Computed properties of ZnBe2S3 (Cc)

This crystal was modelled from MgBe2S3 (Cc) by replacing Mg by Zn.

Method
VASP relaxed the cell in HSE06, with PBE PAW potentials (Be, S, Zn), a 450 eV cutoff, Gaussian smearing of 0.02 eV, 25% exact exchange screened at 0.2 1/Å, and energies, forces and stresses corrected to twice the k-points along each axis by r2SCAN's change. A copy was also relaxed with r2SCAN (VASP).

Computing times, on virtual CPUs of a shared Intel Xeon server
Method | k-points | One run
HSE06 (VASP) | 2×2×2 | 7.2 min on 1 CPU
r2SCAN (VASP) | 5×5×5 | 6.1 min on 4 CPUs
SCAN (VASP) | 5×5×5 | 18 min on 1 CPU
MS-PBEl (VASP) | 5×5×5 | 3.8 min on 8 CPUs
LC-ωPBE (VASP) | 3×3×3 | 3.1 min on 12 CPUs
HSE06+BSE (VASP) | 6×6×5 | 62 min on 16 CPUs
One run is the wall time to compute the 12-atom cell from scratch, at fixed geometry with those k-points, plus any analysis of its bands, orbitals and charges, which differs between methods. Semilocal runs correct the energies, forces and stresses of HSE06 (VASP) for a coarse k-mesh, and a single run's time leaves them out. The time of a method with +BSE in its name includes its semilocal bands and screening, but not the run whose gap it borrows.

The formation energy's elemental references include the S8 molecule. Optical values are for the mean permittivity over polarisations, from direct transitions, broadened by 0.1 eV or more, and lack excitons, local fields and phonons. They have a k-mesh of their own (8×8×8), which can leave them a few per cent off. For HSE06 they come from its own bands, often on a coarser mesh. The onset of absorption is not the band gap. In tests on known crystals, it was typically 23% too low in PBEsol and 8% too low in r2SCAN, but 9% too high with the hybrid HSE06. The HSE06 k-mesh is coarse, which can put its gap about 0.1 eV off.

Structure
The crystal is monoclinic (Cc). Its primitive cell in extended XYZ format, in Å:
12
Lattice="3.0786 -5.3554 -0.0227 3.0786 5.3554 -0.0227 -1.9527 0 5.8216" pbc="T T T"
Be 1.139 -0.892 5.764
Be 2.115 0.892 2.853
Be 1.122 2.624 5.759
Be 2.098 -2.624 2.848
Zn 1.133 -4.427 5.775
Zn 2.109 4.427 2.864
S 5.087 -1.042 0.538
S 4.111 1.042 3.449
S 1.012 2.525 3.628
S 1.988 -2.525 0.717
S 2.204 0.871 0.729
S 1.227 -0.871 3.64

Properties
Property | Method and value
Band gap (eV) | HSE06 gives 4.11, r2SCAN gives 3.56
Formation energy (eV/atom) | HSE06 gives −1.080, r2SCAN gives −1.130
Volume per atom (Å³) | HSE06 gives 15.96, r2SCAN gives 16.01
Onset of strong absorption (10 per μm), in eV | HSE06 gives 5.62, r2SCAN gives 5.05

In HSE06 the gap is indirect; the valence edge is mainly S p; the conduction edge is mainly Be p and S s. LC-ωPBE typically makes a semiconductor's gap 4.5 eV too wide. The hybrid LC-ωPBE in the program VASP disagrees on the band gap, giving 8.90 eV. Excitons were added by the Bethe-Salpeter equation (HSE06+BSE, in VASP), on PBEsol bands moved rigidly to the gap of HSE06. The equation's k-mesh and limited bands can put its refractive index 5% off, or 10% near the absorption edge. HSE06's gap is often 1 to 3 eV too narrow in a wide-gap crystal, and about 1 eV in a thin film, which puts the excitons too low by as much, and an index up to 15% too high. In HSE06+BSE, the mean refractive index at 589 nm is 2.52.

Stability
At 0 K, the machine-learned potential PET-MAD-S 1.6 finds no imaginary vibration at the zone centre.